Tetragonal ScNiNS from first principles

This crystal was derived from ScNiNO (P4/mmm) by replacing O by S.

How was it computed?
VASP relaxed the cell in PBEsol, with PBE PAW potentials (N, S, Sc_sv, Ni), a 520 eV cutoff, Gaussian smearing of 0.1 eV. That geometry also served for r2SCAN-L (VASP). A copy was also relaxed with r2SCAN (VASP).

Computing times, on virtual CPUs of a shared AMD EPYC server
Method | k-points | One run
PBEsol (VASP) | 11×7×7 | not given
r2SCAN (VASP) | 11×7×7 | not given
r2SCAN-L (VASP) | 11×7×7 | not given
RPA@PBEsol (VASP) | n/a | not given
PBEsol+DMFT (w2dynamics) | 20×20×14 | 5.7 min on 8 CPUs
One run is the wall time to compute the 8-atom cell from scratch, at fixed geometry with those k-points, plus any analysis of its bands, orbitals and charges, which differs between methods. The RPA's time for a cell covers about twenty starts of its program, on the primitive cell and several k-meshes, which count as one run. DMFT's k-points and times are for primitive cells, which can have fewer atoms, and one run covers its bands and all the iterations of its loop.

A machine-learned potential finds that this structure, once disturbed, distorts and gains at least 80 meV per atom. The properties listed below are for a state with no moment on Ni. The formation energy's elemental references include the S8 molecule. r2SCAN-L is an orbital-free form of r2SCAN, which takes the density's Laplacian in place of the kinetic energy density. The density of states is a broadened average over interpolated bands, and can be 20% or more from the value at the Fermi level itself. A review of the runs doubts the band gap, density of states and formation energy from r2SCAN (VASP) and r2SCAN-L (VASP), as a missing or small moment may come from starting with too little spin, or none.

What does the calculation predict?
Method | Formation energy (eV/atom) | Volume per atom (Å³) | Density of states within 0.4 eV of E_F (states/eV per atom)
PBEsol | −0.923 | 12.57 | 0.49
r2SCAN | −1.010 | 12.92 | 0.41
r2SCAN-L | n/a | n/a | 0.43

It has no band gap in PBEsol, and the states at the Fermi level are mainly Ni d. Dynamical mean-field theory (PBEsol+DMFT in w2dynamics; U = 8.9 eV and J = 0.93 eV on Ni d; a static U of 6 eV on N p and 3 eV on S p) describes the paramagnet at 600 K. Such results depend on U and J, and some true Mott insulators stay metals. The paramagnet is a Fermi liquid. It has a mass enhancement of 1.4 and no large unscreened d moment.

What is known of its stability?
The RPA's numerical error is about 5 meV per atom in a crystal with a clear gap and 15 in one without (40 in a magnetic metal), or at times three times that, so it doesn't resolve smaller differences. Its formation energies count from magnetic elements whose own energies can be 0.1 to 0.2 eV per atom off. In RPA@PBEsol (VASP), at the PBEsol geometry and so with some strain energy, this crystal's formation energy from the elements is −0.935 eV/atom.

Where are the atoms?
data_ScNiNS
_symmetry_space_group_name_H-M 'P4/mmm'
_symmetry_Int_Tables_number 123
_cell_length_a 3.172
_cell_length_b 3.172
_cell_length_c 4.999
_cell_angle_alpha 90
_cell_angle_beta 90
_cell_angle_gamma 90
loop_
_atom_site_label
_atom_site_fract_x
_atom_site_fract_y
_atom_site_fract_z
N1 0 0 0.5
S1 0.5 0.5 0
Sc1 0.5 0.5 0.5
Ni1 0 0 0